Computed properties of PtTi2 (Immm)

This crystal was built from PtGe2 (Pnnm) by replacing Ge by Ti.

VASP relaxed the cell in PBEsol, with PBE PAW potentials (Ti_sv, Pt), a 500 eV cutoff, Gaussian smearing of 0.1 eV. That geometry also served for SCAN (GPAW). A copy was also relaxed with the machine-learned potential PET-MAD-S 1.6.

Computing times, on virtual CPUs of a shared server
Method | k-points | One run
PBEsol (VASP) | 6×5×11 | not given
SCAN (GPAW) | 6×5×11 | 2.3 min on 6 CPUs
PET-MAD-S 1.6 | n/a | under 1 s on 1 CPU
One run is the wall time to compute the 6-atom cell from scratch, at fixed geometry with those k-points, plus any analysis of its bands, orbitals and charges, which differs between methods.

The cell's proportions changed by 83% as it relaxed. A machine-learned potential finds that this structure, once disturbed, distorts and gains at least 350 meV per atom. The density of states is a broadened average over interpolated bands, and can be 20% or more from the value at the Fermi level itself.

Property | Method and value
Formation energy (eV/atom) | PBEsol gives −0.312, PET-MAD-S 1.6 gives −0.320
Volume per atom (Å³) | PBEsol gives 16.14, PET-MAD-S 1.6 gives 16.59
Density of states within 0.4 eV of E_F (states/eV per atom) | PBEsol gives 1.49, SCAN gives 1.37

It has no band gap in PBEsol, and the states at the Fermi level are mainly Ti d.

At 0 K, PBEsol finds it unstable against strain.

data_PtTi2
_symmetry_space_group_name_H-M 'Immm'
_symmetry_Int_Tables_number 71
_cell_length_a 2.716
_cell_length_b 4.576
_cell_length_c 7.792
_cell_angle_alpha 90
_cell_angle_beta 90
_cell_angle_gamma 90
loop_
_atom_site_label
_atom_site_fract_x
_atom_site_fract_y
_atom_site_fract_z
Ti1 0 0.5 0.1929
Pt1 0 0 0